CuGa2AlO5 (P3m1)

The starting structure is that of Ge2Sb2Te5 (P-3m1), with Sb replaced by Ga and Te replaced by O and Ge replaced by equal parts of Cu and Al in one ordered arrangement.

Structure relaxed by r2SCAN+rVV10 in the program VASP. Also run on that structure: RPA@r2SCAN (VASP). Relaxed separately: rev-vdW-DF2 (VASP) and BEEF-vdW (VASP).

Computing times, on virtual CPUs of a shared Intel Xeon server
Method | k-points | One run
r2SCAN+rVV10 (VASP) | 13×13×3 | 3.6 min on 6 CPUs
rev-vdW-DF2 (VASP) | 13×13×3 | 2.4 min on 1 CPU
BEEF-vdW (VASP) | 13×13×3 | 4 min on 1 CPU
RPA@r2SCAN (VASP) | n/a | 72 min on 16 CPUs
One run is the wall time to compute the 9-atom cell from scratch, at fixed geometry with those k-points, plus any analysis of its bands, orbitals and charges, which differs between methods. The RPA's time for a cell covers about twenty starts of its program, on the primitive cell and several k-meshes, which count as one run.

A machine-learned potential finds that this structure, once disturbed, distorts and gains at least 204 meV per atom. The RPA's numerical error is about 5 meV per atom in a crystal with a clear gap and 15 in one without, or at times three times that, so it doesn't resolve smaller differences. BEEF-vdW is a GGA with nonlocal correlation for dispersion forces, fitted with surface chemistry in mind. The density of states is a broadened average over interpolated bands, and can be 20% or more from the value at the Fermi level itself.

Trigonal, P3m1 (No. 156), with a = 2.942 Å, c = 12.389 Å
O 1a (0, 0, 0.0592), 1c (2/3, 1/3, 0.7627), 1b (1/3, 2/3, 0.2171), 1b (1/3, 2/3, 0.5910), 1c (2/3, 1/3, 0.3932)
Al 1c (2/3, 1/3, 0.1162)
Cu 1b (1/3, 2/3, 0.8636)
Ga 1a (0, 0, 0.6579), 1a (0, 0, 0.3391)

Property | Method and value
Formation energy (eV/atom) | r2SCAN+rVV10 gives −1.936, rev-vdW-DF2 gives −1.834, RPA@r2SCAN gives −1.931
Volume per atom (Å³) | r2SCAN+rVV10 gives 10.32, rev-vdW-DF2 gives 10.72, BEEF-vdW gives 11.66
Density of states at E_F (states/eV per atom) | r2SCAN+rVV10 gives 0.33, rev-vdW-DF2 gives 0.43, BEEF-vdW gives 0.44

It has no band gap in r2SCAN+rVV10, and the states at the Fermi level are mainly Cu d.